Relaxed structures: CdZn4S4Te

Films of CdZn4S4Te with (11-20) faces were cut to different thicknesses. Each has the bulk's composition, and bare surfaces. Indices refer to the conventional cell of the ordered crystal (R3m). The in-plane lattice was held at the bulk's, and all atoms relaxed.

The (11-20) surface of CdZn4S4Te (R3m), 4.0 Å film, relaxed in PBE (VASP):
20
Lattice="16.6825 0 0 -0.9683 6.8936 0 0 0 15.0096" pbc="T T F"
Te 5.503 2.001 6.005
S 14.737 5.4 6.265
S 12 2.741 6.514
S 1.909 3.746 6.5
S 9.099 0.253 6.553
Zn 3.165 1.94 7.144
Zn 9.876 2.297 7.205
Cd -0.486 3.599 7.169
Zn 12.727 4.807 7.163
Zn 6.921 0.217 7.257
Cd -0.002 0.152 7.841
Zn 13.212 1.36 7.847
Zn 6.437 3.664 7.753
Zn 9.391 5.744 7.805
Zn 2.681 5.386 7.866
S 2.393 0.299 8.509
S 8.615 3.7 8.456
S 11.515 6.188 8.496
S 15.221 1.953 8.745
Te 5.019 5.447 9.005

The (11-20) surface of CdZn4S4Te (R3m), 6.0 Å film, relaxed in PBE (VASP):
30
Lattice="16.6825 0 0 -0.9683 6.8936 0 0 0 17.0191" pbc="T T F"
Te 5.571 2.136 6.086
S 14.727 5.657 6.301
S 9.297 0.099 6.514
S 12.083 2.751 6.501
S 1.974 3.799 6.49
Cd -0.486 3.711 6.742
Zn 7.044 0.168 6.804
Zn 3.131 1.866 6.963
Zn 9.932 2.24 6.995
Zn 12.687 4.898 6.972
S 2.36 0.276 8.51
Zn 12.921 1.79 8.51
S 15.261 2.134 8.51
Zn 6.346 3.054 8.51
S 8.708 3.557 8.51
Zn 2.425 4.955 8.51
Te 5.069 5.38 8.51
Zn 9.116 5.975 8.51
S 11.525 6.252 8.51
Cd 15.444 6.765 8.51
Zn 9.932 2.24 10.024
Zn 12.687 4.898 10.048
Zn 3.131 1.866 10.056
Zn 7.044 0.168 10.216
Cd -0.486 3.711 10.277
S 9.297 0.099 10.505
S 12.083 2.751 10.518
S 1.974 3.799 10.529
S 14.727 5.657 10.718
Te 5.571 2.136 10.933

The (11-20) surface of CdZn4S4Te (R3m), 8.0 Å film, relaxed in PBE (VASP):
40
Lattice="16.6825 0 0 -0.9683 6.8936 0 0 0 19.0287" pbc="T T F"
Te 5.55 2.096 5.919
S 14.716 5.597 6.225
S 12.11 2.77 6.542
S 1.971 3.788 6.532
S 9.282 0.157 6.572
Zn 7.029 0.239 6.894
Cd -0.486 3.707 6.857
Zn 3.192 1.895 7.037
Zn 9.982 2.263 7.115
Zn 12.718 4.903 7.085
Zn 6.413 3.153 8.2
Cd 15.551 6.816 8.272
S 2.397 0.311 8.541
Zn 12.957 1.752 8.464
S 8.739 3.584 8.54
Zn 2.452 5.013 8.452
Zn 9.153 5.965 8.456
S 15.289 2.115 8.585
Te 5.094 5.408 8.569
S 11.537 6.252 8.573
S 14.805 5.562 10.444
S 9.223 0.137 10.489
Te 5.578 1.961 10.46
S 12.022 2.805 10.456
S 1.913 3.758 10.488
Zn 2.936 1.567 10.577
Zn 9.638 2.519 10.572
Zn 12.473 5.199 10.565
Cd 16.035 3.37 10.756
Zn 5.928 6.6 10.829
Zn 13.202 1.456 11.943
Zn 9.498 5.709 11.913
Zn 2.708 5.341 11.991
Zn 6.545 3.686 12.134
Cd -0.002 0.26 12.172
S 2.456 0.341 12.497
S 8.798 3.604 12.456
S 11.626 6.217 12.487
S 15.2 2.15 12.804
Te 5.066 5.543 13.11
